Triclinic Mn3V2O8 from first principles

Mn3V2O8 was built from Cu3V2O8 (P-1) by replacing Cu by Zn, then replacing Zn by Mn.

How was it computed?
r2SCAN: meta-GGA DFT (our DFT code), gave the structure
G0W0@HSE06: many-body GW (VASP), at the r2SCAN geometry

Computing times, on virtual CPUs of a shared AMD EPYC server
Method | k-points | One run
r2SCAN (our DFT code) | 5×6×4 | 2.6 min on 1 CPU
MS0 (VASP) | 5×6×4 | not given
r2SCAN+rVV10 (our DFT code) | 5×6×4 | 68 s on 2 CPUs
HSE06 (our DFT code) | 3×4×3 | 89 s on 2 CPUs
PBE0 (VASP) | 3×3×2 | not given
G0W0@HSE06 (VASP) | 2×2×2 | not given
evGW0@r2SCAN (VASP) | 2×2×2 | not given
PBEsol+DMFT (w2dynamics) | 8×8×6 | not given
One run is the wall time to compute the 13-atom cell from scratch, at fixed geometry with those k-points, plus any analysis of its bands, orbitals and charges, which differs between methods. Semilocal runs correct the energies, forces and stresses of HSE06 (our DFT code) for a coarse k-mesh, and a single run's time leaves them out. DMFT's k-points and times are for primitive cells, which can have fewer atoms, and one run covers its bands and all the iterations of its loop.

The G0W0@HSE06 gap is rough, as its basis and k-mesh aren't fully converged. The formation energy's elemental references include antiferromagnetic fcc Mn. Bulk Mn3V2O8 was computed with parallel spins. At its relaxed geometry under PBEsol, one antiparallel start ends within 15 meV per magnetic atom, so the true order is left open.

Where are the atoms?
The crystal is triclinic (P-1). Its primitive cell in extended XYZ format, in Å:
13
Lattice="5.3562 0.0101 0.0886 2.0698 4.9403 0.0069 0.2637 2.3742 6.3161" pbc="T T T"
O 2.341 5.07 4.26
O 5.349 2.255 2.151
O 1.725 1.049 0.101
O 5.965 6.275 6.31
O 3.029 3.477 1.124
O 4.66 3.848 5.288
O 2.65 2.324 3.93
O 5.04 5 2.482
V 2.942 3.671 4.977
V 4.748 3.653 1.435
Mn 0 0 0
Mn 2 1.886 2.018
Mn 5.69 5.438 4.393

What does the calculation predict?
Property | r2SCAN | G0W0@HSE06
Band gap (eV) | 0.74 | 3.02
Formation energy (eV/atom) | −2.339 | n/a
Spin moment per atom (μB) | 1.15 | n/a
Volume per atom (Å³) | 12.86 | n/a

In r2SCAN the valence edge is mainly Mn d and O p. The self-consistent evGW0@r2SCAN in the program VASP gives a band gap of 2.38 eV. r2SCAN+rVV10 in our DFT code disagrees on the volume per atom, giving 11.81 Å³. The machine-learned potential CHGNet 0.3.0 disagrees on the volume per atom, giving 13.83 Å³. Dynamical mean-field theory (PBEsol+DMFT in w2dynamics; U = 6.8 eV and J = 0.76 eV on Mn d; U = 5.8 eV and J = 0.64 eV on V d; a static U of 8 eV on O p) describes the paramagnet at 600 K. Such results depend on U and J, and a gap is typically 0.6 eV off. The paramagnet is an insulator, whose states are 63% V and Mn d just below the gap and 79% just above. It has a gap of about 2.1 eV and unscreened d moments of up to 4.8 μB.

What is known of its stability?
At 0 K, r2SCAN finds it unstable, with imaginary vibration at the zone centre (down to 46i cm⁻¹).